Relaxed structures: ZnSnO3

Superlattices of ZnSnO3 and MgSnO3 were built with (10-10) interfaces. Each has n planes of Zn and then n of Mg, and n was varied. Indices refer to the conventional cell of the ordered crystal (R3m). Each stands free: its atoms and lattice relaxed, so the two kinds of layer share one in-plane lattice. The two pure crystals are given unstrained, in the same structure.

ZnSnO3 (R3m), relaxed in PBEsol (VASP):
{"group": "R3m", "cell": {"a": 3.398, "c": 17.772}, "sites": [["O", "3a", 0, 0, 0.188], ["O", "3a", 0, 0, 0.4259], ["O", "3a", 0, 0, 0.9522], ["Sn", "3a", 0, 0, 0.8206], ["Zn", "3a", 0, 0, 0.3103]]}

MgZnSn2O6 (Pm), 2 + 2 superlattice, relaxed in PBEsol (VASP):
{"group": "Pm", "cell": {"a": 7.05, "b": 3.417, "c": 9.813, "beta": 92.74}, "sites": [["Mg", "1a", 0.3811, 0, 0.3063], ["Mg", "1b", 0.636, 0.5, 0.5585], ["O", "1a", 0.0959, 0, 0.9531], ["O", "1a", 0.1277, 0, 0.687], ["O", "1a", 0.1489, 0, 0.4239], ["O", "1a", 0.5956, 0, 0.4515], ["O", "1a", 0.6193, 0, 0.1892], ["O", "1a", 0.6473, 0, 0.9276], ["O", "1b", 0.3435, 0.5, 0.2004], ["O", "1b", 0.3734, 0.5, 0.935], ["O", "1b", 0.4026, 0.5, 0.6732], ["O", "1b", 0.8487, 0.5, 0.7042], ["O", "1b", 0.8735, 0.5, 0.4415], ["O", "1b", 0.8937, 0.5, 0.1785], ["Sn", "1a", 0.3603, 0, 0.8199], ["Sn", "1a", 0.8537, 0, 0.3234], ["Sn", "1b", 0.1107, 0.5, 0.571], ["Sn", "1b", 0.6037, 0.5, 0.0721], ["Zn", "1a", 0.8813, 0, 0.8115], ["Zn", "1b", 0.127, 0.5, 0.0602]]}

MgSnO3 (R3m), relaxed in PBEsol (VASP):
{"group": "R3m", "cell": {"a": 3.426, "c": 17.362}, "sites": [["Mg", "3a", 0, 0, 0.3082], ["O", "3a", 0, 0, 0.1885], ["O", "3a", 0, 0, 0.4258], ["O", "3a", 0, 0, 0.9524], ["Sn", "3a", 0, 0, 0.8222]]}
